Relaxed structures from a DFT study of N on P's site in InP (F-43m); neutral

They can include metastable forms, forms that only their symmetry keeps from distorting, and reference structures, such as a clean host or a free molecule. Many lattices were held, and may come from another functional.

A supercell with the defect (32 In, 1 N and 31 P atoms), relaxed in r2SCAN:
64
Lattice="0 11.8937 0 -11.8937 0 0 0 0 11.8937" pbc="T T T"
In -5.958 0 0.002
In -2.965 2.971 0.002
In -5.976 5.918 0.01
In 0 5.936 0.002
In -8.923 8.929 0.002
In -2.946 8.948 0.009
In -11.72 0.174 0.176
In -9.096 2.799 0.176
N -10.406 1.488 1.486
P -4.459 1.487 1.486
P -7.492 4.401 1.48
P -1.426 4.401 1.492
P -10.406 7.434 1.486
P -4.459 7.435 1.486
P -7.493 10.468 1.492
P -1.426 10.468 1.479
In -9.095 0.174 2.801
In -11.72 2.799 2.8
In -2.965 0 2.974
In -5.957 2.971 2.973
In -8.922 5.937 2.974
In -2.946 5.918 2.966
In -5.976 8.948 2.966
In 0 8.929 2.973
P -7.492 1.482 4.4
P -1.426 1.494 4.399
P -10.412 4.401 4.399
P -10.399 10.468 4.399
P -4.457 4.456 4.454
P -7.437 7.437 4.454
P -1.481 7.433 4.454
P -4.461 10.413 4.454
In -5.976 0.008 5.92
In 0 0 5.938
In -8.923 2.971 5.939
In -2.946 2.964 5.92
In -11.886 5.918 5.92
In -5.949 5.945 5.947
In -8.929 8.948 5.92
In -2.974 8.919 5.947
P -10.406 1.487 7.433
P -4.459 1.488 7.433
P -7.438 4.456 7.435
P -1.48 4.456 7.43
P -10.406 7.435 7.433
P -4.459 7.434 7.433
P -7.437 10.413 7.431
P -1.481 10.413 7.434
In -8.922 0 8.931
In -2.946 0.008 8.949
In -5.976 2.964 8.95
In 0 2.971 8.931
In -8.93 5.918 8.95
In -2.974 5.944 8.922
In -11.887 8.948 8.949
In -5.948 8.919 8.922
P -4.461 4.456 10.411
P -7.438 7.433 10.411
P -1.481 7.437 10.411
P -4.457 10.413 10.411
P -7.493 1.494 10.466
P -1.426 1.481 10.466
P -10.4 4.401 10.466
P -10.413 10.468 10.466

A supercell with the defect (108 In, 1 N and 107 P atoms), relaxed in r2SCAN:
216
Lattice="0 17.8406 0 -17.8406 0 0 0 0 17.8406" pbc="T T T"
In -5.944 0.006 0.006
In -8.923 2.968 0.005
In -11.94 5.9 0.007
In -5.942 5.944 0.004
In -14.873 8.918 0.005
In -8.931 8.909 0.005
In -2.97 8.915 0.004
In -17.835 11.897 0.006
In -11.897 11.899 0.004
In -5.936 11.905 0.005
In -8.925 14.87 0.004
In -2.927 14.913 0.006
In -17.661 0.179 0.18
In -15.047 2.794 0.179
N -16.354 1.487 1.486
P -10.417 1.487 1.486
P -4.45 1.487 1.487
P -13.449 4.391 1.483
P -1.418 4.391 1.491
P -7.433 4.458 1.487
P -16.354 7.424 1.487
P -10.434 7.407 1.479
P -4.433 7.407 1.494
P -13.383 10.407 1.487
P -7.433 10.407 1.487
P -1.484 10.407 1.487
P -16.354 13.391 1.487
P -10.433 13.407 1.494
P -4.434 13.407 1.48
P -13.449 16.423 1.491
P -7.433 16.356 1.487
P -1.418 16.422 1.483
In -15.047 0.179 2.794
In -17.661 2.794 2.794
In -8.923 0.005 2.968
In -11.907 2.976 2.976
In -5.944 2.968 2.968
In -14.865 5.934 2.976
In -8.925 5.944 2.97
In -2.927 5.9 2.967
In -17.835 8.917 2.968
In -11.897 8.915 2.97
In -5.935 8.909 2.968
In -14.873 11.897 2.968
In -8.931 11.905 2.968
In -2.97 11.899 2.97
In -11.94 14.914 2.967
In -5.942 14.87 2.97
In -0.003 14.88 2.976
In -2.96 17.838 2.976
P -13.449 1.483 4.391
P -1.418 1.491 4.392
P -16.358 4.391 4.391
P -16.35 16.422 4.392
P -7.434 1.487 4.458
P -10.412 4.458 4.458
P -4.45 4.452 4.452
P -13.383 7.429 4.458
P -7.433 7.43 4.455
P -1.478 7.423 4.451
P -16.354 10.407 4.458
P -10.411 10.408 4.455
P -4.456 10.406 4.456
P -13.389 13.391 4.452
P -7.435 13.385 4.456
P -1.484 13.385 4.458
P -10.417 16.363 4.452
P -4.456 16.356 4.458
In -11.94 0.007 5.901
In -5.942 0.004 5.944
In -14.865 2.976 5.934
In -8.925 2.97 5.944
In -2.927 2.967 5.901
In -17.834 5.901 5.9
In -11.894 5.946 5.947
In -5.94 5.94 5.94
In -14.871 8.915 5.944
In -8.92 8.92 5.942
In -2.967 8.914 5.94
In -17.837 11.899 5.944
In -11.9 11.9 5.94
In -5.947 11.893 5.943
In -14.873 14.913 5.901
In -8.927 14.874 5.94
In -2.973 14.867 5.947
In -0.003 17.838 5.934
P -16.354 1.487 7.423
P -10.433 1.479 7.407
P -4.434 1.494 7.407
P -13.383 4.458 7.429
P -7.433 4.456 7.429
P -1.478 4.452 7.423
P -16.361 7.407 7.407
P -10.407 7.434 7.434
P -4.457 7.43 7.43
P -13.385 10.408 7.429
P -7.434 10.407 7.432
P -1.482 10.406 7.43
P -16.347 13.407 7.407
P -10.41 13.384 7.43
P -4.46 13.38 7.434
P -13.389 16.363 7.423
P -7.435 16.359 7.43
P -1.484 16.356 7.429
In -14.873 0.006 8.917
In -8.931 0.006 8.909
In -2.97 0.004 8.915
In -17.835 2.968 8.917
In -11.897 2.969 8.915
In -5.935 2.968 8.909
In -14.871 5.944 8.915
In -8.92 5.942 8.921
In -2.967 5.94 8.914
In -17.835 8.909 8.909
In -11.898 8.92 8.921
In -5.945 8.918 8.918
In -14.872 11.905 8.909
In -8.922 11.896 8.918
In -2.969 11.893 8.921
In -17.837 14.87 8.915
In -11.9 14.874 8.914
In -5.947 14.872 8.921
P -13.383 1.487 10.407
P -7.433 1.487 10.407
P -1.484 1.487 10.407
P -16.354 4.458 10.407
P -10.411 4.456 10.408
P -4.456 4.456 10.406
P -13.385 7.429 10.408
P -7.434 7.432 10.407
P -1.482 7.43 10.406
P -16.354 10.407 10.407
P -10.409 10.407 10.407
P -4.458 10.407 10.407
P -13.385 13.385 10.406
P -7.434 13.382 10.407
P -1.482 13.385 10.408
P -16.354 16.356 10.407
P -10.411 16.359 10.406
P -4.456 16.359 10.408
In -17.835 0.006 11.897
In -11.897 0.004 11.899
In -5.936 0.006 11.905
In -14.873 2.968 11.896
In -8.931 2.968 11.905
In -2.97 2.97 11.899
In -17.837 5.944 11.899
In -11.901 5.94 11.9
In -5.947 5.943 11.894
In -14.873 8.909 11.905
In -8.922 8.918 11.896
In -2.969 8.92 11.894
In -17.835 11.905 11.905
In -11.898 11.893 11.894
In -5.945 11.896 11.896
In -14.871 14.87 11.899
In -8.92 14.872 11.894
In -2.967 14.874 11.9
P -16.354 1.487 13.39
P -10.434 1.494 13.407
P -4.433 1.48 13.407
P -13.389 4.452 13.391
P -7.434 4.456 13.385
P -1.484 4.458 13.385
P -16.347 7.407 13.407
P -10.41 7.43 13.384
P -4.46 7.434 13.38
P -13.385 10.406 13.385
P -7.434 10.407 13.382
P -1.482 10.408 13.385
P -16.361 13.407 13.407
P -10.407 13.38 13.38
P -4.457 13.384 13.384
P -13.383 16.356 13.385
P -7.433 16.359 13.385
P -1.478 16.363 13.391
In -8.925 0.004 14.87
In -2.927 0.007 14.914
In -11.94 2.967 14.914
In -5.942 2.97 14.87
In -0.002 2.976 14.88
In -14.874 5.9 14.914
In -8.927 5.94 14.874
In -2.973 5.946 14.868
In -17.837 8.915 14.871
In -11.901 8.914 14.874
In -5.947 8.92 14.872
In -14.871 11.899 14.87
In -8.92 11.893 14.872
In -2.967 11.9 14.874
In -17.834 14.914 14.914
In -11.894 14.867 14.868
In -5.94 14.874 14.874
In -14.865 17.838 14.88
P -13.449 1.49 16.423
P -7.433 1.487 16.356
P -1.418 1.483 16.423
P -16.35 4.391 16.423
P -10.417 4.452 16.363
P -4.455 4.458 16.356
P -13.389 7.423 16.363
P -7.434 7.429 16.359
P -1.484 7.429 16.356
P -16.354 10.407 16.356
P -10.411 10.406 16.359
P -4.456 10.408 16.358
P -13.383 13.385 16.356
P -7.433 13.385 16.359
P -1.478 13.391 16.362
P -16.358 16.423 16.423
P -10.412 16.356 16.356
P -4.45 16.363 16.362
In -2.96 2.976 17.838
In -0.003 5.934 17.838
In -14.865 14.88 17.838
In -11.907 17.838 17.838

A supercell with the defect (32 In, 1 N and 31 P atoms), relaxed in HSE06 with r2SCAN's correction to the forces for the k-mesh:
64
Lattice="0 11.8446 0 -11.8446 0 0 0 0 11.8446" pbc="T T T"
In -5.932 0.001 0.002
In -2.952 2.959 0.002
In -5.951 5.893 0.009
In 0.001 5.913 0.002
In -8.885 8.893 0.002
In -2.935 8.91 0.009
In -11.675 0.169 0.172
In -9.058 2.787 0.175
N -10.366 1.479 1.478
P -4.441 1.481 1.48
P -7.461 4.383 1.474
P -1.421 4.384 1.485
P -10.363 7.404 1.48
P -4.441 7.404 1.479
P -7.461 10.425 1.486
P -1.422 10.423 1.474
In -9.058 0.171 2.79
In -11.674 2.787 2.789
In -2.952 0 2.961
In -5.932 2.96 2.961
In -8.885 5.913 2.961
In -2.934 5.894 2.954
In -5.951 8.911 2.954
In 0.001 8.892 2.961
P -7.461 1.476 4.381
P -1.421 1.487 4.382
P -10.369 4.383 4.381
P -4.438 4.438 4.436
P -7.406 7.406 4.436
P -1.474 7.402 4.436
P -10.357 10.424 4.382
P -4.443 10.37 4.436
In -5.951 0.008 5.895
In 0 0 5.914
In -8.885 2.959 5.914
In -2.934 2.953 5.896
In -11.837 5.894 5.895
In -5.924 5.921 5.923
In -8.892 8.91 5.896
In -2.961 8.883 5.923
P -10.363 1.481 7.402
P -4.441 1.482 7.402
P -7.407 4.438 7.404
P -1.474 4.438 7.4
P -10.363 7.403 7.402
P -4.441 7.403 7.403
P -7.407 10.37 7.4
P -1.475 10.37 7.404
In -8.885 0.001 8.894
In -2.935 0.008 8.911
In -5.951 2.952 8.913
In 0.001 2.96 8.894
In -8.892 5.894 8.912
In -2.961 5.92 8.886
In -11.837 8.91 8.911
In -5.924 8.883 8.886
P -7.461 1.488 10.423
P -1.421 1.476 10.422
P -10.357 4.384 10.423
P -4.443 4.437 10.369
P -7.407 7.402 10.369
P -1.474 7.406 10.368
P -10.369 10.424 10.422
P -4.439 10.37 10.368

A supercell with the defect (32 In, 1 N and 31 P atoms), relaxed in PBEsol with r2SCAN's correction to the forces for the k-mesh:
64
Lattice="0 11.8636 0 -11.8636 0 0 0 0 11.8636" pbc="T T T"
In -5.943 0 0.002
In -2.957 2.964 0.001
In -5.961 5.903 0.01
In 0 5.921 0.002
In -8.9 8.907 0.002
In -2.939 8.924 0.01
In -11.69 0.174 0.177
In -9.074 2.791 0.177
N -10.38 1.484 1.483
P -4.448 1.484 1.481
P -7.474 4.39 1.475
P -1.422 4.389 1.489
P -10.379 7.415 1.481
P -4.448 7.415 1.483
P -7.475 10.442 1.49
P -1.422 10.441 1.474
In -9.073 0.175 2.793
In -11.69 2.791 2.793
In -2.957 0 2.966
In -5.942 2.964 2.966
In -8.9 5.921 2.966
In -2.938 5.902 2.958
In -5.961 8.925 2.958
In 0 8.906 2.966
P -7.474 1.477 4.388
P -1.422 1.492 4.388
P -10.387 4.39 4.388
P -4.446 4.445 4.443
P -7.419 7.418 4.443
P -1.477 7.413 4.443
P -10.372 10.441 4.388
P -4.45 10.387 4.443
In -5.961 0.007 5.904
In 0 0 5.922
In -8.899 2.965 5.924
In -2.939 2.956 5.905
In -11.856 5.902 5.904
In -5.933 5.931 5.932
In -8.907 8.925 5.905
In -2.966 8.898 5.932
P -10.379 1.484 7.414
P -4.448 1.483 7.414
P -7.418 4.446 7.416
P -1.477 4.444 7.412
P -10.38 7.416 7.414
P -4.447 7.416 7.413
P -7.419 10.387 7.412
P -1.477 10.387 7.416
In -8.9 0 8.909
In -2.938 0.008 8.927
In -5.961 2.956 8.927
In 0 2.963 8.909
In -8.908 5.903 8.927
In -2.966 5.931 8.898
In -11.856 8.925 8.927
In -5.933 8.897 8.898
P -7.475 1.492 10.441
P -1.422 1.476 10.44
P -10.372 4.389 10.44
P -4.45 4.445 10.384
P -7.419 7.414 10.384
P -1.477 7.418 10.384
P -10.388 10.442 10.44
P -4.446 10.387 10.385
